Relaxed structures: Sr2ZrNbO6

Biaxial strain was applied to Sr2ZrNbO6 in the (100) plane. Positive strain is tensile. The atoms and the rest of the lattice relaxed, so that the only stress is the imposed one.

Sr2ZrNbO6 (I4/m), -2.4% biaxial strain in the (100) plane, relaxed in PBE (Quantum ESPRESSO):
{"group": "C2/m", "cell": {"a": 8.139, "b": 8.087, "c": 5.625, "beta": 133.69}, "sites": [["Nb", "2a", 0, 0, 0], ["O", "4g", 0, 0.246, 0], ["O", "4i", 0.2017, 0, 0.9091], ["O", "4i", 0.2119, 0.5, 0.5126], ["Sr", "4h", 0, 0.2487, 0.5], ["Zr", "2b", 0, 0.5, 0]]}

Sr2ZrNbO6 (I4/m), -1.2% biaxial strain in the (100) plane, relaxed in PBE (Quantum ESPRESSO):
{"group": "C2/m", "cell": {"a": 8.144, "b": 8.187, "c": 5.695, "beta": 134.35}, "sites": [["Nb", "2a", 0, 0, 0], ["O", "4g", 0, 0.2459, 0], ["O", "4i", 0.2004, 0, 0.9083], ["O", "4i", 0.2102, 0.5, 0.511], ["Sr", "4h", 0, 0.2493, 0.5], ["Zr", "2b", 0, 0.5, 0]]}

Sr2ZrNbO6 (I4/m), +1.2% biaxial strain in the (100) plane, relaxed in PBE (Quantum ESPRESSO):
{"group": "C2/m", "cell": {"a": 8.159, "b": 8.386, "c": 5.707, "beta": 134.36}, "sites": [["Nb", "2a", 0, 0, 0], ["O", "4g", 0, 0.2457, 0], ["O", "4i", 0.1998, 0, 0.9074], ["O", "4i", 0.2099, 0.5, 0.5111], ["Sr", "4h", 0, 0.2491, 0.5], ["Zr", "2b", 0, 0.5, 0]]}

Sr2ZrNbO6 (I4/m), +2.4% biaxial strain in the (100) plane, relaxed in PBE (Quantum ESPRESSO):
{"group": "C2/m", "cell": {"a": 8.169, "b": 8.485, "c": 5.652, "beta": 133.74}, "sites": [["Nb", "2a", 0, 0, 0], ["O", "4g", 0, 0.2456, 0], ["O", "4i", 0.2003, 0, 0.9071], ["O", "4i", 0.2114, 0.5, 0.5127], ["Sr", "4h", 0, 0.248, 0.5], ["Zr", "2b", 0, 0.5, 0]]}

Sr2ZrNbO6 (I4/m), +2.4% biaxial strain in the (100) plane, other dimensions held, relaxed in PBE (Quantum ESPRESSO):
{"group": "C2/m", "cell": {"a": 8.25, "b": 8.485, "c": 5.764, "beta": 134.32}, "sites": [["Nb", "2a", 0, 0, 0], ["O", "4g", 0, 0.2455, 0], ["O", "4i", 0.2039, 0, 0.4918], ["O", "4i", 0.2145, 0.5, 0.9178], ["Sr", "4h", 0, 0.2487, 0.5], ["Zr", "2b", 0, 0.5, 0]]}
